Relaxed structures: Pb3HfTi2O9

In Pb3HfTi2O9 at 2 GPa, every Pb atom was replaced by Ge, Sr or Sn. Each began in the structure of Pb3HfTi2O9, and the atoms and the lattice relaxed at 2 GPa within its symmetry.

Ge3HfTi2O9 (Cmmm), at 2 GPa, relaxed in LDA (VASP):
{"group": "Cmmm", "cell": {"a": 5.535, "b": 16.754, "c": 3.865}, "sites": [["Ge", "2b", 0, 0.5, 0], ["Ge", "4i", 0, 0.2028, 0], ["Hf", "2d", 0, 0, 0.5], ["O", "2a", 0, 0, 0], ["O", "4f", 0.25, 0.25, 0.5], ["O", "4i", 0, 0.3173, 0], ["O", "8q", 0.2283, 0.4172, 0.5], ["Ti", "4j", 0, 0.3397, 0.5]]}

Sr3HfTi2O9 (Cmmm), at 2 GPa, relaxed in LDA (VASP):
{"group": "Cmmm", "cell": {"a": 5.529, "b": 16.595, "c": 3.937}, "sites": [["Hf", "2d", 0, 0, 0.5], ["O", "2a", 0, 0, 0], ["O", "4f", 0.25, 0.25, 0.5], ["O", "4i", 0, 0.3296, 0], ["O", "8q", 0.2411, 0.4136, 0.5], ["Sr", "2b", 0, 0.5, 0], ["Sr", "4i", 0, 0.1717, 0], ["Ti", "4j", 0, 0.3316, 0.5]]}

Sn3HfTi2O9 (Cmmm), at 2 GPa, relaxed in LDA (VASP):
{"group": "Cmmm", "cell": {"a": 5.566, "b": 16.72, "c": 3.937}, "sites": [["Hf", "2d", 0, 0, 0.5], ["O", "2a", 0, 0, 0], ["O", "4f", 0.25, 0.25, 0.5], ["O", "4i", 0, 0.3223, 0], ["O", "8q", 0.234, 0.4151, 0.5], ["Sn", "2b", 0, 0.5, 0], ["Sn", "4i", 0, 0.1856, 0], ["Ti", "4j", 0, 0.3361, 0.5]]}
